Relaxed structures: Cs2KOI

In Cs2KOI, every I atom was replaced by Cl or Br. Each began in the structure of Cs2KOI, and the atoms and the lattice relaxed within its symmetry.

Cs2KOI (P4/mmm), relaxed in PBEsol (VASP):
{"group": "P4/mmm", "cell": {"a": 5.867, "c": 5.256}, "sites": [["Cs", "2e", 0, 0.5, 0.5], ["I", "1c", 0.5, 0.5, 0], ["K", "1a", 0, 0, 0], ["O", "1b", 0, 0, 0.5]]}

Cs2KOI (P4/mmm), relaxed in r2SCAN (VASP):
{"group": "P4/mmm", "cell": {"a": 5.946, "c": 5.313}, "sites": [["Cs", "2e", 0, 0.5, 0.5], ["I", "1c", 0.5, 0.5, 0], ["K", "1a", 0, 0, 0], ["O", "1b", 0, 0, 0.5]]}

Cs2KOI (P4/mmm), relaxed in vdW-DF3-opt1 (Quantum ESPRESSO):
{"group": "P4/mmm", "cell": {"a": 5.803, "c": 5.243}, "sites": [["Cs", "2e", 0, 0.5, 0.5], ["I", "1c", 0.5, 0.5, 0], ["K", "1a", 0, 0, 0], ["O", "1b", 0, 0, 0.5]]}

Cs2KOI (P4/mmm), relaxed in r2SCAN+D4 (VASP):
{"group": "P4/mmm", "cell": {"a": 5.921, "c": 5.296}, "sites": [["Cs", "2e", 0, 0.5, 0.5], ["I", "1c", 0.5, 0.5, 0], ["K", "1a", 0, 0, 0], ["O", "1b", 0, 0, 0.5]]}

Cs2KOCl (P4/mmm), unstable to distortion according to a learned potential, relaxed in PBEsol (VASP):
{"group": "P4/mmm", "cell": {"a": 5.747, "c": 5.085}, "sites": [["Cl", "1c", 0.5, 0.5, 0], ["Cs", "2e", 0, 0.5, 0.5], ["K", "1a", 0, 0, 0], ["O", "1b", 0, 0, 0.5]]}

Cs2KOCl (P4/mmm), unstable to distortion according to a learned potential, relaxed in r2SCAN (VASP):
{"group": "P4/mmm", "cell": {"a": 5.808, "c": 5.116}, "sites": [["Cl", "1c", 0.5, 0.5, 0], ["Cs", "2e", 0, 0.5, 0.5], ["K", "1a", 0, 0, 0], ["O", "1b", 0, 0, 0.5]]}

Cs2KOCl (P4/mmm), unstable to distortion according to a learned potential, relaxed in vdW-DF3-opt1 (Quantum ESPRESSO):
{"group": "P4/mmm", "cell": {"a": 5.679, "c": 5.05}, "sites": [["Cl", "1c", 0.5, 0.5, 0], ["Cs", "2e", 0, 0.5, 0.5], ["K", "1a", 0, 0, 0], ["O", "1b", 0, 0, 0.5]]}

Cs2KOCl (P4/mmm), unstable to distortion according to a learned potential, relaxed in r2SCAN+D4 (VASP):
{"group": "P4/mmm", "cell": {"a": 5.788, "c": 5.101}, "sites": [["Cl", "1c", 0.5, 0.5, 0], ["Cs", "2e", 0, 0.5, 0.5], ["K", "1a", 0, 0, 0], ["O", "1b", 0, 0, 0.5]]}

Cs2KOBr (P4/mmm), unstable to distortion according to a learned potential, relaxed in PBEsol (VASP):
{"group": "P4/mmm", "cell": {"a": 5.788, "c": 5.142}, "sites": [["Br", "1c", 0.5, 0.5, 0], ["Cs", "2e", 0, 0.5, 0.5], ["K", "1a", 0, 0, 0], ["O", "1b", 0, 0, 0.5]]}

Cs2KOBr (P4/mmm), unstable to distortion according to a learned potential, relaxed in r2SCAN (VASP):
{"group": "P4/mmm", "cell": {"a": 5.856, "c": 5.18}, "sites": [["Br", "1c", 0.5, 0.5, 0], ["Cs", "2e", 0, 0.5, 0.5], ["K", "1a", 0, 0, 0], ["O", "1b", 0, 0, 0.5]]}

Cs2KOBr (P4/mmm), unstable to distortion according to a learned potential, relaxed in vdW-DF3-opt1 (Quantum ESPRESSO):
{"group": "P4/mmm", "cell": {"a": 5.723, "c": 5.114}, "sites": [["Br", "1c", 0.5, 0.5, 0], ["Cs", "2e", 0, 0.5, 0.5], ["K", "1a", 0, 0, 0], ["O", "1b", 0, 0, 0.5]]}

Cs2KOBr (P4/mmm), unstable to distortion according to a learned potential, relaxed in r2SCAN+D4 (VASP):
{"group": "P4/mmm", "cell": {"a": 5.835, "c": 5.165}, "sites": [["Br", "1c", 0.5, 0.5, 0], ["Cs", "2e", 0, 0.5, 0.5], ["K", "1a", 0, 0, 0], ["O", "1b", 0, 0, 0.5]]}

Cs2KOBr (P4/mmm), held on the lattice of Cs2KOI, relaxed in HSE06 (VASP):
{"group": "P4/mmm", "cell": {"a": 5.962, "c": 5.325}, "sites": [["Br", "1c", 0.5, 0.5, 0], ["Cs", "2e", 0, 0.5, 0.5], ["K", "1a", 0, 0, 0], ["O", "1b", 0, 0, 0.5]]}

Cs2KOBr (P4/mmm), held on the lattice of Cs2KOI, relaxed in PBEsol (VASP):
{"group": "P4/mmm", "cell": {"a": 5.867, "c": 5.256}, "sites": [["Br", "1c", 0.5, 0.5, 0], ["Cs", "2e", 0, 0.5, 0.5], ["K", "1a", 0, 0, 0], ["O", "1b", 0, 0, 0.5]]}

Cs2KOBr (P4/mmm), held on the lattice of Cs2KOI, relaxed in r2SCAN (VASP):
{"group": "P4/mmm", "cell": {"a": 5.946, "c": 5.313}, "sites": [["Br", "1c", 0.5, 0.5, 0], ["Cs", "2e", 0, 0.5, 0.5], ["K", "1a", 0, 0, 0], ["O", "1b", 0, 0, 0.5]]}

Cs2KOBr (P4/mmm), held on the lattice of Cs2KOI, relaxed in vdW-DF3-opt1 (Quantum ESPRESSO):
{"group": "P4/mmm", "cell": {"a": 5.803, "c": 5.243}, "sites": [["Br", "1c", 0.5, 0.5, 0], ["Cs", "2e", 0, 0.5, 0.5], ["K", "1a", 0, 0, 0], ["O", "1b", 0, 0, 0.5]]}

Cs2KOBr (P4/mmm), held on the lattice of Cs2KOI, relaxed in r2SCAN+D4 (VASP):
{"group": "P4/mmm", "cell": {"a": 5.921, "c": 5.296}, "sites": [["Br", "1c", 0.5, 0.5, 0], ["Cs", "2e", 0, 0.5, 0.5], ["K", "1a", 0, 0, 0], ["O", "1b", 0, 0, 0.5]]}
